Relaxed structures: NbMoPtAl5

In NbMoPtAl5, a fraction x of the Mo atoms was replaced by W. Every composition used one cell of 16 atoms with 2 of these sites, and the atoms and the lattice relaxed.

NbMoPtAl5 (Pmm2), relaxed in PBEsol (VASP):
{"group": "Pmm2", "cell": {"a": 3.693, "b": 3.776, "c": 8.702}, "sites": [["Al", "1a", 0, 0, 0.4764], ["Al", "1b", 0, 0.5, 0.7542], ["Al", "1c", 0.5, 0, 0.2461], ["Al", "1c", 0.5, 0, 0.7554], ["Al", "1d", 0.5, 0.5, 0.0212], ["Mo", "1a", 0, 0, 0.9895], ["Nb", "1d", 0.5, 0.5, 0.5098], ["Pt", "1b", 0, 0.5, 0.2472]]}

Nb2MoWPt2Al10 (Fmm2), relaxed in PBEsol (VASP):
{"group": "Fmm2", "cell": {"a": 7.406, "b": 7.548, "c": 17.369}, "sites": [["Al", "4a", 0, 0, 0.2617], ["Al", "4a", 0, 0, 0.762], ["Al", "8b", 0.25, 0.25, 0.4894], ["Al", "8c", 0, 0.2497, 0.1229], ["Al", "8d", 0.2487, 0, 0.3767], ["Al", "8d", 0.2498, 0, 0.6222], ["Mo", "4a", 0, 0, 0.5051], ["Nb", "8b", 0.25, 0.25, 0.2451], ["Pt", "8c", 0, 0.2491, 0.8767], ["W", "4a", 0, 0, 0.005]]}

NbWPtAl5 (Pmm2), relaxed in r2SCAN (VASP):
{"group": "Pmm2", "cell": {"a": 3.715, "b": 3.777, "c": 8.703}, "sites": [["Al", "1a", 0, 0, 0.4752], ["Al", "1b", 0, 0.5, 0.7548], ["Al", "1c", 0.5, 0, 0.2465], ["Al", "1c", 0.5, 0, 0.7563], ["Al", "1d", 0.5, 0.5, 0.0215], ["Nb", "1d", 0.5, 0.5, 0.5106], ["Pt", "1b", 0, 0.5, 0.2459], ["W", "1a", 0, 0, 0.9893]]}

NbWPtAl5 (Pmm2), relaxed in PBEsol (VASP):
{"group": "Pmm2", "cell": {"a": 3.713, "b": 3.772, "c": 8.668}, "sites": [["Al", "1a", 0, 0, 0.4761], ["Al", "1b", 0, 0.5, 0.7543], ["Al", "1c", 0.5, 0, 0.247], ["Al", "1c", 0.5, 0, 0.7557], ["Al", "1d", 0.5, 0.5, 0.0211], ["Nb", "1d", 0.5, 0.5, 0.5097], ["Pt", "1b", 0, 0.5, 0.2459], ["W", "1a", 0, 0, 0.9902]]}
